Computed properties of Pb2GeSSe5 (P3m1)

Pb2GeSSe5 was derived from Sn2GeSSe5 (P3m1; itself made from SnSe2 by substitution) by replacing Sn by Pb.

Method
The geometry is from r2SCAN+rVV10 (our DFT code, 500 eV cutoff) under symmetry constraints. Values from rVV10 (our DFT code) and LDA (VASP) follow a separate relaxation.

Computing times, on virtual CPUs of a shared AMD EPYC server
Method | k-points | One run
r2SCAN+rVV10 (our DFT code) | 10×10×2 | 73 s on 1 CPU
rVV10 (our DFT code) | 10×10×2 | 59 s on 1 CPU
LDA (VASP) | 10×10×2 | not given
r2SCAN-L (VASP) | 10×10×2 | not given
r2SCAN (VASP) | 10×10×2 | not given
HSE06 (our DFT code) | 6×6×1 | 64 s on 2 CPUs
HSE12 (VASP) | 6×6×1 | not given
One run is the wall time to compute the 9-atom cell from scratch, at fixed geometry with those k-points, plus any analysis of its bands, orbitals and charges, which differs between methods.

The cell's proportions changed by 23% as it relaxed. A machine-learned potential finds that this structure, once disturbed, distorts and gains at least 94 meV per atom. The formation energy's elemental references include the S8 molecule. The density of states is a broadened average over interpolated bands, and can be 20% or more from the value at the Fermi level itself.

Structure
data_Pb2GeSSe5
_symmetry_space_group_name_H-M 'P3m1'
_symmetry_Int_Tables_number 156
_cell_length_a 3.945
_cell_length_b 3.945
_cell_length_c 15.899
_cell_angle_alpha 90
_cell_angle_beta 90
_cell_angle_gamma 120
loop_
_atom_site_label
_atom_site_fract_x
_atom_site_fract_y
_atom_site_fract_z
S1 0 0 0.2531
Ge1 0.3333 0.6667 0.3307
Se1 0.6667 0.3333 0.1193
Se2 0 0 0.5436
Se3 0.6667 0.3333 0.419
Se4 0 0 0.9047
Se5 0.6667 0.3333 0.7618
Pb1 0.3333 0.6667 0.0124
Pb2 0.3333 0.6667 0.6555

Properties
Property | Method and value
Formation energy (eV/atom) | r2SCAN+rVV10 gives −0.099, rVV10 gives −0.086, LDA gives −0.115
Volume per atom (Å³) | r2SCAN+rVV10 gives 23.81, rVV10 gives 25.40, LDA gives 22.79
Density of states at E_F (states/eV per atom) | r2SCAN+rVV10 gives 0.47, rVV10 gives 0.66, LDA gives 0.51
Highest phonon at Γ (cm⁻¹) | r2SCAN+rVV10 gives 230, rVV10 gives 179

It has no band gap in r2SCAN+rVV10, and the states at the Fermi level are mainly Se p.

Stability
At 0 K, r2SCAN+rVV10 finds it unstable, with imaginary vibration at the zone centre (down to 64i cm⁻¹).